HfZrIr4 (F-43m)

HfZrIr4 was built from HfZrCo4 (F-43m) by replacing Co by W, then replacing W by Ir.

How was it computed?
The geometry is from r2SCAN (our DFT code, 500 eV cutoff) under symmetry constraints. Values from the hybrid HSE06 (our DFT code) and PBEsol (our DFT code) follow a separate relaxation.

Computing times, on virtual CPUs of a shared AMD EPYC server
Method | k-points | One run
r2SCAN (our DFT code) | 9×9×9 | 55 s on 1 CPU
r2SCAN (VASP) | 9×9×9 | not given
PBEsol (our DFT code) | 9×9×9 | 35 s on 1 CPU
r2SCAN+D3(BJ) (our DFT code) | 9×9×9 | 34 s on 1 CPU
MS-B86bl (VASP) | 9×9×9 | not given
HSE12s (our DFT code) | 7×7×7 | 56 s on 6 CPUs
HSE06 (our DFT code) | 7×7×7 | 51 s on 6 CPUs
RPA@r2SCAN (VASP) | n/a | not given
One run is the wall time to compute the 6-atom cell from scratch, at fixed geometry with those k-points, plus any analysis of its bands, orbitals and charges, which differs between methods. The RPA's time for a cell covers about twenty starts of its program, on the primitive cell and several k-meshes, which count as one run.

A machine-learned potential finds that this structure, once disturbed, distorts and gains at least 72 meV per atom. HSE06 tends to make a metal's bands too wide and its moments too large, so a GGA is often nearer to measurement. The density of states is a broadened average over interpolated bands, and can be 20% or more from the value at the Fermi level itself.

Where are the atoms?
{"space_group": "F-43m (No. 216)", "abc_angstrom": [7.369, 7.369, 7.369], "angles": [90, 90, 90], "sites": [["Ir", "16e", 0.1252, 0.1252, 0.6252], ["Zr", "4c", 0.25, 0.25, 0.25], ["Hf", "4a", 0, 0, 0]]}

What does the calculation predict?
Formation energy (eV/atom): r2SCAN gives −0.725, HSE06 gives −0.754, PBEsol gives −0.662
Volume per atom (Å³): r2SCAN gives 16.68, HSE06 gives 16.52, PBEsol gives 16.44
Bulk modulus (GPa): r2SCAN gives 271, HSE06 gives 278, PBEsol gives 275
Density of states within 0.4 eV of E_F (states/eV per atom): r2SCAN gives 0.91, HSE06 gives 0.77, PBEsol gives 0.95
Shear modulus (GPa): r2SCAN gives 136, HSE06 gives 143, PBEsol gives 140
Debye temperature from elasticity (K): r2SCAN gives 364, HSE06 gives 373, PBEsol gives 369

It has no band gap in r2SCAN. It has none in HSE12s or HSE06 either. The machine-learned potential MACE-MPA-0 disagrees on the shear modulus, giving 85 GPa.

What is known of its stability?
At 0 K, PBEsol finds it unstable, with imaginary vibration at the zone centre (down to 84i cm⁻¹). The RPA's numerical error is about 5 meV per atom in a crystal with a clear gap and 15 in one without, or at times three times that, so it doesn't resolve smaller differences. In RPA@r2SCAN (VASP), at the r2SCAN geometry, this crystal's formation energy from the elements is −0.664 eV/atom.